Relaxed structures: SnGe2S3Se3

Sheets with different numbers of (0001) layers were taken from layered SnGe2S3Se3, stacked as in the bulk. Each sheet stands free in vacuum, and its atoms and in-plane lattice relaxed.

A sheet of SnGe2S3Se3 (P31m), 1 layer, relaxed in PBE+D3(BJ):
9
Lattice="6.2144 0 0 -3.1072 5.3818 0 0 0 15.9585" pbc="T T F"
S 4.081 0.107 6.499
S 0.974 1.687 6.499
S -1.948 3.588 6.499
Ge 2.071 0 7.921
Ge -1.036 1.794 7.921
Sn 2.071 3.588 7.87
Se 0.043 0.074 9.463
Se 3.15 1.72 9.463
Se -0.086 3.588 9.463

A sheet of SnGe2S3Se3 (P31m), 2 layers, relaxed in PBE+D3(BJ):
18
Lattice="6.2203 0 0 -3.1101 5.3869 0 0 0 21.8685" pbc="T T F"
S 4.081 0.114 6.507
S 0.971 1.682 6.507
S -1.942 3.591 6.507
Ge 2.073 0 7.93
Ge -1.037 1.796 7.93
Sn 2.073 3.591 7.868
Se 0.037 0.064 9.466
Se 3.147 1.732 9.466
Se -0.074 3.591 9.466
S 4.091 0.096 12.405
S 0.981 1.7 12.405
S -1.963 3.591 12.405
Ge 2.073 0 13.823
Ge -1.037 1.796 13.823
Sn 2.073 3.591 13.782
Se 0.047 0.081 15.366
Se 3.157 1.715 15.366
Se -0.093 3.591 15.366

A sheet of SnGe2S3Se3 (P31m), 3 layers, relaxed in PBE+D3(BJ):
27
Lattice="6.2208 0 0 -3.1104 5.3874 0 0 0 27.7784" pbc="T T F"
S 4.081 0.115 6.503
S 0.971 1.681 6.503
S -1.941 3.592 6.503
Ge 2.074 0 7.927
Ge -1.037 1.796 7.927
Sn 2.074 3.592 7.864
Se 0.037 0.063 9.463
Se 3.147 1.732 9.463
Se -0.073 3.592 9.463
S 4.088 0.103 12.411
S 0.977 1.693 12.411
S -1.955 3.592 12.411
Ge 2.074 0 13.832
Ge -1.037 1.796 13.832
Sn 2.074 3.592 13.78
Se 0.041 0.07 15.369
Se 3.151 1.726 15.369
Se -0.081 3.592 15.369
S 4.092 0.096 18.318
S 0.981 1.7 18.318
S -1.963 3.592 18.318
Ge 2.074 0 19.737
Ge -1.037 1.796 19.737
Sn 2.074 3.592 19.696
Se 0.047 0.081 21.279
Se 3.157 1.715 21.279
Se -0.093 3.592 21.279
